Cu3Te2 (Cmcm)

Cu3Te2 was derived from Pd3Te2 (Cmcm) by replacing Pd by Cu.

Structure relaxed by r2SCAN in the program VASP. Relaxed separately: PBEsol (VASP), the machine-learned potential PET-OMat-S and BEEF-vdW (VASP).

Computing times, on virtual CPUs of a shared Intel Xeon server
Method | k-points | One run
r2SCAN (VASP) | 8×8×4 | 4.4 min on 16 CPUs
PBEsol (VASP) | 8×8×4 | 3.4 min on 6 CPUs
BEEF-vdW (VASP) | 8×8×4 | 3.3 min on 16 CPUs
PET-OMat-S | n/a | under 1 s on 1 CPU
One run is the wall time to compute the 10-atom cell from scratch, at fixed geometry with those k-points, plus any analysis of its bands, orbitals and charges, which differs between methods.

A machine-learned potential finds that this structure, once disturbed, distorts and gains at least 17 meV per atom. BEEF-vdW is a GGA with nonlocal correlation for dispersion forces, fitted with surface chemistry in mind. The density of states is a broadened average over interpolated bands, and can be 20% or more from the value at the Fermi level itself.

The crystal is orthorhombic (Cmcm). Its primitive cell in POSCAR format:
Cu3Te2
1.0
1.9799 -6.5208 0
1.9799 6.5208 0
0 0 7.2972
Cu Te
6 4
Direct
0.5388 0.4612 0.25
0.4612 0.5388 0.75
0.6449 0.3551 0.575
0.3551 0.6449 0.425
0.3551 0.6449 0.075
0.6449 0.3551 0.925
0 0 0
0 0 0.5
0.7446 0.2554 0.25
0.2554 0.7446 0.75

Method | Formation energy (eV/atom) | Volume per atom (Å³) | Density of states at E_F (states/eV per atom)
r2SCAN | 0.030 | 18.84 | 0.49
PBEsol | 0.034 | 18.21 | 0.46
PET-OMat-S | 0.030 | 19.04 | n/a
BEEF-vdW | 0.049 | 19.84 | 0.52

It has no band gap in r2SCAN, and the states at the Fermi level are mainly Cu d and Te p.

At 0 K, PET-OMat-S finds it unstable, with imaginary vibration at the zone centre (down to 53i cm⁻¹). In r2SCAN it is unstable against its elements.